Relaxed structures: Pb2SSe

Films of Pb2SSe with (010) faces were cut to different thicknesses. Each has the bulk's composition, and bare surfaces. Indices refer to the conventional cell of the ordered crystal (C2/m). On the cubic axes of the simpler crystal in which S and Se aren't told apart, (010) is of the type {110}. The in-plane lattice was held at the bulk's, and all atoms relaxed.

The (010) surface of Pb2SSe (C2/m), 4.2 Å film, relaxed in LDA (Quantum ESPRESSO):
16
Lattice="7.2684 -0.0013 0 -2.4104 13.721 0 0 0 15.1043" pbc="T T F"
Pb 0 0 6.372
Se 2.423 1.783 6.602
Pb 4.919 3.531 6.556
Pb -0.061 10.189 6.556
Se 2.435 11.937 6.602
Pb 2.429 6.86 6.736
S 0.006 5.197 7.018
S 4.852 8.523 7.018
S 6.057 1.662 8.087
S -1.199 12.057 8.087
Pb 3.634 -0.001 8.369
Pb 1.145 3.328 8.548
Se 3.64 5.077 8.502
Se 1.218 8.643 8.502
Pb 3.713 10.392 8.548
Pb -1.205 6.861 8.732

The (010) surface of Pb2SSe (C2/m), 6.3 Å film, relaxed in LDA (Quantum ESPRESSO):
24
Lattice="7.2684 -0.0013 0 -2.4104 13.721 0 0 0 17.2086" pbc="T T F"
Se 2.44 1.691 6.527
Se 2.418 12.029 6.527
Pb 0 0 6.624
Pb 5.119 3.457 6.607
Pb 2.429 6.86 6.62
Pb -0.261 10.263 6.607
S 0.036 5.14 6.69
S 4.822 8.58 6.69
Pb 3.634 -0.001 8.604
S 6.086 1.707 8.604
Pb 1.272 3.344 8.604
Se 3.669 5.111 8.604
Pb -1.205 6.861 8.604
Se 1.189 8.609 8.604
Pb 3.586 10.376 8.604
S -1.228 12.013 8.604
S 0.036 5.14 10.518
S 4.822 8.58 10.518
Pb 0 0 10.585
Pb 5.119 3.457 10.601
Pb 2.429 6.86 10.589
Pb -0.261 10.263 10.601
Se 2.44 1.691 10.681
Se 2.418 12.029 10.681

The (010) surface of Pb2SSe (C2/m), 8.4 Å film, relaxed in LDA (Quantum ESPRESSO):
32
Lattice="7.2684 -0.0013 0 -2.4104 13.721 0 0 0 19.3129" pbc="T T F"
Pb 0 0 6.547
Pb 4.935 3.45 6.55
Pb -0.077 10.269 6.55
Se 2.41 1.787 6.551
Pb 2.429 6.86 6.555
Se 2.448 11.932 6.551
S -0.006 5.21 6.767
S 4.864 8.51 6.767
S 6.04 1.692 8.281
S -1.182 12.028 8.281
Pb 3.634 -0.001 8.377
Se 3.62 5.122 8.407
Se 1.238 8.598 8.407
Pb 1.136 3.44 8.465
Pb -1.205 6.861 8.549
Pb 3.722 10.28 8.465
Pb 0 0 10.764
Pb 4.927 3.419 10.848
Pb -0.069 10.3 10.848
Se 2.443 1.737 10.905
Pb 2.429 6.86 10.936
Se 2.415 11.982 10.905
S 0.023 5.167 11.032
S 4.835 8.553 11.032
S 6.07 1.649 12.546
S -1.212 12.071 12.546
Pb 3.634 -0.001 12.758
Pb 1.128 3.409 12.763
Se 3.653 5.072 12.762
Pb -1.205 6.861 12.766
Se 1.205 8.648 12.762
Pb 3.73 10.311 12.763

The (010) surface of Pb2SSe (C2/m), 10.5 Å film, relaxed in LDA (Quantum ESPRESSO):
40
Lattice="7.2684 -0.0013 0 -2.4104 13.721 0 0 0 21.4172" pbc="T T F"
Se 2.437 1.771 6.51
Se 2.421 11.949 6.51
Pb 4.96 3.391 6.63
Pb 2.429 6.86 6.616
Pb -0.102 10.329 6.63
Pb 0 0 6.655
S 0.021 5.199 6.72
S 4.837 8.521 6.72
Pb 3.634 -0.001 8.461
S 6.068 1.669 8.516
Pb 1.162 3.45 8.525
Se 3.652 5.095 8.541
Se 1.206 8.625 8.541
Pb 3.695 10.27 8.525
S -1.21 12.051 8.516
Pb -1.205 6.861 8.577
Pb 0 0 10.709
Se 2.462 1.712 10.709
Pb 4.95 3.368 10.709
S 0.044 5.143 10.709
Pb 2.429 6.86 10.709
S 4.814 8.577 10.709
Pb -0.092 10.352 10.709
Se 2.396 12.008 10.709
Pb -1.205 6.861 12.84
S 6.068 1.669 12.901
Pb 1.162 3.45 12.892
Se 3.652 5.095 12.877
Se 1.206 8.625 12.877
Pb 3.695 10.27 12.892
S -1.21 12.051 12.901
Pb 3.634 -0.001 12.956
S 0.021 5.199 14.697
S 4.837 8.521 14.697
Pb 0 0 14.762
Pb 4.96 3.391 14.787
Pb 2.429 6.86 14.801
Pb -0.102 10.329 14.787
Se 2.437 1.771 14.907
Se 2.421 11.949 14.907
